Computed properties of HfSc3Co2 (Fmm2)

HfSc3Co2 was modelled from Sc2Co (I4/mcm) by replacing 25% of the Sc by Hf in an ordered pattern.

Method
We optimised the atoms and lattice with plane-wave r2SCAN in our DFT code, keeping the symmetry. For comparison we relaxed it with the hybrid HSE06 (our DFT code), PBEsol (our DFT code) and the machine-learned potential SevenNet-0.

Computing times, on virtual CPUs of a shared AMD EPYC server
Method | k-points | One run
r2SCAN (our DFT code) | 9×9×9 | 2.4 min on 1 CPU
r2SCAN (VASP) | 9×9×9 | not given
PBEsol (our DFT code) | 9×9×9 | 72 s on 1 CPU
r2SCAN (our DFT code, second run) | 9×9×9 | 2.1 min on 1 CPU
HSE06 (our DFT code) | 7×7×7 | 2.2 min on 6 CPUs
HSEsol (our DFT code) | 7×7×7 | 66 s on 6 CPUs
SevenNet-0 | n/a | under 1 s on 1 CPU
PBEsol+DMFT (w2dynamics) | 8×8×8 | not given
One run is the wall time to compute the 6-atom cell from scratch, at fixed geometry with those k-points, plus any analysis of its bands, orbitals and charges, which differs between methods. DMFT's k-points and times are for primitive cells, which can have fewer atoms, and one run covers its bands and all the iterations of its loop.

The properties listed below are for a state with no moment on Co. HSE06 tends to make a metal's bands too wide and its moments too large, so a GGA is often nearer to measurement. The density of states is a broadened average over interpolated bands, and can be 20% or more from the value at the Fermi level itself.

Properties
Property | r2SCAN | HSE06 | PBEsol | SevenNet-0
Formation energy (eV/atom) | −0.156 | −0.050 | −0.253 | −0.293
Volume per atom (Å³) | 18.29 | 18.38 | 17.71 | 18.48
Bulk modulus (GPa) | n/a | n/a | n/a | 73
Density of states at E_F (states/eV per atom) | 1.15 | 0.70 | 1.28 | n/a
Highest phonon at Γ (cm⁻¹) | 237 | 248 | 239 | 170

It has no band gap in r2SCAN. It has none in HSE06 or HSEsol either. Dynamical mean-field theory (PBEsol+DMFT in w2dynamics; U = 7.3 eV and J = 0.88 eV on Co d) describes the paramagnet at 600 K. Such results depend on U and J. The paramagnet is a Fermi liquid. It has a mass enhancement of 1.1 and no large unscreened d moment.

Stability
At 0 K, r2SCAN finds no imaginary vibration at the zone centre, though PBEsol finds almost no stiffness against one strain.

Structure
The crystal is orthorhombic, Fmm2 (No. 42), with a = 5.612 Å, b = 8.523 Å, c = 9.175 Å. Its sites are Hf 4a (0, 0, 0.183); Sc 4a (0, 0, 0.824), 8c (0, 0.320, 0.001); Co 8b (1/4, 1/4, 0.245).